Relaxed structures: Pt2GeSi

Films of Pt2GeSi with (100) faces were cut to different thicknesses. Each has the bulk's composition, and bare surfaces. Indices refer to the conventional cell of the ordered crystal (Pmn21). The in-plane lattice was held at the bulk's, and all atoms relaxed.

Pt2GeSi (Pmn21), relaxed in PBE (Quantum ESPRESSO):
{"group": "Pmn2_1", "cell": {"a": 3.661, "b": 5.797, "c": 6.053}, "sites": [["Ge", "2a", 0, 0.9358, 0.4154], ["Pt", "2a", 0, 0.2597, 0.6928], ["Pt", "2a", 0, 0.7358, 0.8065], ["Si", "2a", 0, 0.4329, 0.0854]]}

The (100) surface of Pt2GeSi (Pmn21), 3.7 Å film, relaxed in PBE (Quantum ESPRESSO):
8
Lattice="5.7965 0 0 0 6.0536 0 0 0 14.8321" pbc="T T F"
Ge 0 0 5.913
Si 2.898 3.027 6.194
Pt 1.449 1.513 7.416
Pt 4.348 1.513 7.416
Pt 1.449 4.54 7.416
Pt 4.348 4.54 7.416
Si 2.898 0 8.638
Ge 0 3.026 8.919
